Relaxed structures: C8H6Br4

In C8H6Br4, every Br atom was replaced by F, Cl or I. Each began in the structure of C8H6Br4, and the atoms and the lattice relaxed within its symmetry.

C8H6Br4 (P-1), relaxed in r2SCAN+D3(BJ):
{"group": "P-1", "cell": {"a": 4.305, "b": 7.375, "c": 8.751, "alpha": 72.51, "beta": 83.36, "gamma": 84.74}, "sites": [["Br", "2i", 0.1884, 0.8771, 0.7478], ["Br", "2i", 0.2558, 0.3103, 0.8789], ["C", "2i", 0.0097, 0.7073, 0.6454], ["C", "2i", 0.2614, 0.5992, 0.5738], ["C", "2i", 0.372, 0.674, 0.4124], ["C", "2i", 0.3948, 0.4232, 0.6599], ["H", "2i", 0.1297, 0.1963, 0.4442], ["H", "2i", 0.1372, 0.382, 0.2571], ["H", "2i", 0.271, 0.8097, 0.3433]]}

C8H6Br4 (P-1), relaxed in r2SCAN+D4:
{"group": "P-1", "cell": {"a": 4.33, "b": 7.391, "c": 8.771, "alpha": 72.58, "beta": 83.2, "gamma": 84.63}, "sites": [["Br", "2i", 0.1866, 0.8758, 0.7475], ["Br", "2i", 0.2541, 0.3109, 0.8775], ["C", "2i", 0.0102, 0.7069, 0.6447], ["C", "2i", 0.2616, 0.599, 0.5735], ["C", "2i", 0.373, 0.6736, 0.4126], ["C", "2i", 0.394, 0.4235, 0.6593], ["H", "2i", 0.1275, 0.1968, 0.4449], ["H", "2i", 0.1369, 0.3821, 0.2585], ["H", "2i", 0.2729, 0.8089, 0.3438]]}

C8H6F4 (P-1), relaxed in r2SCAN+D3(BJ):
{"group": "P-1", "cell": {"a": 4.168, "b": 6.017, "c": 7.134, "alpha": 71.04, "beta": 88.18, "gamma": 78.7}, "sites": [["C", "2i", 0.0407, 0.2517, 0.0822], ["C", "2i", 0.1547, 0.6037, 0.8232], ["C", "2i", 0.1891, 0.3568, 0.909], ["C", "2i", 0.3147, 0.7125, 0.6346], ["F", "2i", 0.104, 0.7443, 0.4726], ["F", "2i", 0.3766, 0.214, 0.8197], ["H", "2i", 0.0775, 0.0587, 0.1451], ["H", "2i", 0.3536, 0.8895, 0.625], ["H", "2i", 0.4565, 0.4007, 0.3833]]}

C8H6F4 (P-1), relaxed in rVV10:
{"group": "P-1", "cell": {"a": 4.127, "b": 6.055, "c": 7.251, "alpha": 70.09, "beta": 87.55, "gamma": 78.06}, "sites": [["C", "2i", 0.038, 0.2499, 0.0835], ["C", "2i", 0.1567, 0.6036, 0.8223], ["C", "2i", 0.1878, 0.3552, 0.9096], ["C", "2i", 0.3188, 0.7119, 0.6335], ["F", "2i", 0.1018, 0.7422, 0.4718], ["F", "2i", 0.376, 0.209, 0.8198], ["H", "2i", 0.0728, 0.0556, 0.1475], ["H", "2i", 0.3535, 0.8916, 0.6186], ["H", "2i", 0.4474, 0.4018, 0.3847]]}

C8H6F4 (P-1), relaxed in r2SCAN+D4:
{"group": "P-1", "cell": {"a": 4.178, "b": 6.042, "c": 7.157, "alpha": 70.8, "beta": 87.99, "gamma": 78.39}, "sites": [["C", "2i", 0.0396, 0.2522, 0.0819], ["C", "2i", 0.1546, 0.6033, 0.8235], ["C", "2i", 0.1879, 0.357, 0.9089], ["C", "2i", 0.3145, 0.7117, 0.635], ["F", "2i", 0.1046, 0.7436, 0.4735], ["F", "2i", 0.3744, 0.2143, 0.8197], ["H", "2i", 0.0755, 0.0596, 0.1447], ["H", "2i", 0.3527, 0.8882, 0.6248], ["H", "2i", 0.4565, 0.4017, 0.3825]]}

C8H6Cl4 (P-1), relaxed in r2SCAN+D3(BJ):
{"group": "P-1", "cell": {"a": 4.258, "b": 7.13, "c": 8.521, "alpha": 68.22, "beta": 83.19, "gamma": 85.37}, "sites": [["C", "2i", 0.0216, 0.7047, 0.6569], ["C", "2i", 0.2666, 0.5976, 0.5782], ["C", "2i", 0.3668, 0.6859, 0.406], ["C", "2i", 0.4039, 0.4099, 0.671], ["Cl", "2i", 0.2061, 0.8616, 0.7442], ["Cl", "2i", 0.2872, 0.2918, 0.8848], ["H", "2i", 0.1218, 0.3976, 0.2365], ["H", "2i", 0.1277, 0.1927, 0.4358], ["H", "2i", 0.2624, 0.8305, 0.3312]]}

C8H6Cl4 (P-1), relaxed in rVV10:
{"group": "P-1", "cell": {"a": 4.235, "b": 7.156, "c": 8.41, "alpha": 67.64, "beta": 84.57, "gamma": 84.21}, "sites": [["C", "2i", 0.0186, 0.7094, 0.6554], ["C", "2i", 0.265, 0.6, 0.5775], ["C", "2i", 0.3699, 0.6928, 0.404], ["C", "2i", 0.3994, 0.4053, 0.6721], ["Cl", "2i", 0.2075, 0.8565, 0.7549], ["Cl", "2i", 0.2739, 0.2804, 0.8876], ["H", "2i", 0.1281, 0.3923, 0.2397], ["H", "2i", 0.1305, 0.1797, 0.4413], ["H", "2i", 0.2675, 0.8428, 0.3275]]}

C8H6Cl4 (P-1), relaxed in r2SCAN+D4:
{"group": "P-1", "cell": {"a": 4.273, "b": 7.142, "c": 8.544, "alpha": 68.49, "beta": 83.15, "gamma": 85.08}, "sites": [["C", "2i", 0.0217, 0.7053, 0.6565], ["C", "2i", 0.2668, 0.5979, 0.5781], ["C", "2i", 0.3671, 0.6855, 0.4069], ["C", "2i", 0.4038, 0.4105, 0.6699], ["Cl", "2i", 0.2042, 0.8606, 0.7453], ["Cl", "2i", 0.2872, 0.2932, 0.8825], ["H", "2i", 0.1219, 0.3962, 0.2382], ["H", "2i", 0.1264, 0.1917, 0.4359], ["H", "2i", 0.263, 0.8299, 0.3328]]}

C8H6I4 (P-1), relaxed in rVV10:
{"group": "P-1", "cell": {"a": 4.392, "b": 7.712, "c": 9.223, "alpha": 73.74, "beta": 83.72, "gamma": 84.24}, "sites": [["C", "2i", 0.0044, 0.6992, 0.6343], ["C", "2i", 0.2589, 0.5954, 0.5697], ["C", "2i", 0.3721, 0.6655, 0.4175], ["C", "2i", 0.3935, 0.4275, 0.6511], ["H", "2i", 0.1305, 0.2077, 0.4516], ["H", "2i", 0.1424, 0.3837, 0.2747], ["H", "2i", 0.2701, 0.7952, 0.3531], ["I", "2i", 0.1773, 0.8862, 0.7491], ["I", "2i", 0.239, 0.3061, 0.8817]]}

C8H6I4 (P-1), relaxed in r2SCAN+D4:
{"group": "P-1", "cell": {"a": 4.466, "b": 7.753, "c": 9.267, "alpha": 73.57, "beta": 83.46, "gamma": 84.76}, "sites": [["C", "2i", 0.0107, 0.6915, 0.6342], ["C", "2i", 0.2617, 0.5911, 0.5694], ["C", "2i", 0.3713, 0.6616, 0.4183], ["C", "2i", 0.3963, 0.427, 0.6501], ["H", "2i", 0.1244, 0.2208, 0.4508], ["H", "2i", 0.1297, 0.3927, 0.2745], ["H", "2i", 0.2693, 0.7885, 0.3548], ["I", "2i", 0.1768, 0.8794, 0.7413], ["I", "2i", 0.2494, 0.3069, 0.8774]]}

C8H6Cl4 (P-1), held on the lattice of C8H6Br4, relaxed in r2SCAN+D3(BJ):
{"group": "P-1", "cell": {"a": 4.305, "b": 7.376, "c": 8.743, "alpha": 72.58, "beta": 83.34, "gamma": 84.74}, "sites": [["C", "2i", 0.0208, 0.7181, 0.6433], ["C", "2i", 0.2672, 0.6046, 0.5718], ["C", "2i", 0.3792, 0.6751, 0.4103], ["C", "2i", 0.3924, 0.4275, 0.6604], ["Cl", "2i", 0.193, 0.8667, 0.7403], ["Cl", "2i", 0.2628, 0.3315, 0.8612], ["H", "2i", 0.114, 0.1845, 0.4481], ["H", "2i", 0.1339, 0.3705, 0.2627], ["H", "2i", 0.2847, 0.8114, 0.339]]}

C8H6Cl4 (P-1), held on the lattice of C8H6Br4, relaxed in rVV10:
{"group": "P-1", "cell": {"a": 4.278, "b": 7.362, "c": 8.689, "alpha": 72.09, "beta": 84.03, "gamma": 84.01}, "sites": [["C", "2i", 0.0182, 0.7192, 0.647], ["C", "2i", 0.2665, 0.6054, 0.574], ["C", "2i", 0.3773, 0.6801, 0.4108], ["C", "2i", 0.3939, 0.4231, 0.662], ["Cl", "2i", 0.1933, 0.8664, 0.7488], ["Cl", "2i", 0.2647, 0.3203, 0.8652], ["H", "2i", 0.121, 0.1791, 0.4452], ["H", "2i", 0.1358, 0.3706, 0.2582], ["H", "2i", 0.2809, 0.8203, 0.3396]]}

C8H6Cl4 (P-1), held on the lattice of C8H6Br4, relaxed in r2SCAN+D4:
{"group": "P-1", "cell": {"a": 4.33, "b": 7.391, "c": 8.771, "alpha": 72.6, "beta": 83.16, "gamma": 84.63}, "sites": [["C", "2i", 0.021, 0.7178, 0.6422], ["C", "2i", 0.2672, 0.6044, 0.5713], ["C", "2i", 0.3803, 0.6747, 0.4105], ["C", "2i", 0.3912, 0.4277, 0.6597], ["Cl", "2i", 0.1911, 0.866, 0.7391], ["Cl", "2i", 0.2602, 0.332, 0.8596], ["H", "2i", 0.1123, 0.185, 0.4491], ["H", "2i", 0.1336, 0.3704, 0.2642], ["H", "2i", 0.2869, 0.8107, 0.3393]]}
